Magnetic moments of Na6Ti2CrF18 (P321)

The starting structure is that of Na2TiF6 (P321), with the Ti on one of its sites replaced by Cr.

Method
VASP relaxed the atoms and the lattice in PBE+U, with PBE PAW potentials (F, Na_pv, Ti_pv, Cr_pv), a 520 eV cutoff, Gaussian smearing of 0.05 eV, U = 3.7 eV on Cr d and 3×3×5 k-points along the computed cell's own vectors. r2SCAN was run once at that geometry, with no U, from the same starting spins. Its potential for Cr has the 3p shell in the core. The spins are collinear and spin–orbit coupling is left out, so no moment has an orbital part. An atom's moment is the part within a sphere round it, so the atoms' moments needn't add up to the cell's. In a test, such moments on V to Ni lay typically 0.2 to 0.4 μB from measured ordered moments.

Computing times, on virtual CPUs of a shared server
Method | k-points | Work | Runs | Total CPU time
PBE+U (VASP) | 3×3×5 | 1 cell of 27 atoms, relaxed | 2 | 55 min
r2SCAN (VASP) | 3×3×5 | 1 cell of 27 atoms, fixed geometry | 1 | 73 min
A total includes any relaxation, mostly from another method's geometry, and further runs for band edges, spin states, other properties or references, whose cells and meshes can differ.

The PBE+U formation energy is against the pure elements, each relaxed by the same method but with no U on Cr. It includes the fitted corrections of Wang et al. (2021) that the Materials Project uses: −0.462 eV for each F and −1.999 eV for each Cr. In a test on known compounds, such values lay typically 0.05 eV per atom from measured enthalpies, and over 0.18 in one case of ten. It doesn't show whether the crystal is stable against other compounds.

Results
Property | Method and value
Net spin moment of the 27-atom cell | PBE+U gives 2.00 μB, r2SCAN gives 2.00 μB
Formation energy | PBE+U gives −3.319 eV/atom
Volume | PBE+U gives 14.53 Å³ per atom

In PBE+U the state given has parallel spins, and a gap at the computed k-points. Its spins started with sizes of 0.6 μB on Ti and 4 μB on Cr. The crystal was relaxed from a start with parallel spins. No other order was tried, so the true one is left open. The relaxation kept the symmetry of the atoms and their starting spins. Any distortions of under 0.02 Å were then averaged out.

Structure
The crystal is trigonal, P321 (No. 150), with a = 9.346 Å, c = 5.185 Å. These and the sites are of the conventional cell, and the computed one has 27 atoms.

Element | Site | Position | Spin moment in PBE+U (μB) | Spin moment in r2SCAN (μB)
F | 6g | 0.4743, 0.2508, 0.2982 | 0.00 | 0.00
F | 6g | 0.1006, 0.1892, 0.2035 | 0.00 | 0.00
F | 6g | 0.1423, 0.5512, 0.2855 | 0.00 | 0.00
Na | 3e | 0, 0.6302, 0 | 0.00 | 0.00
Na | 3f | 0, 0.2924, 1/2 | 0.00 | 0.00
Ti | 2d | 1/3, 2/3, 0.4942 | 0.00 | 0.00
Cr | 1a | 0, 0, 0 | 2.00 | 1.95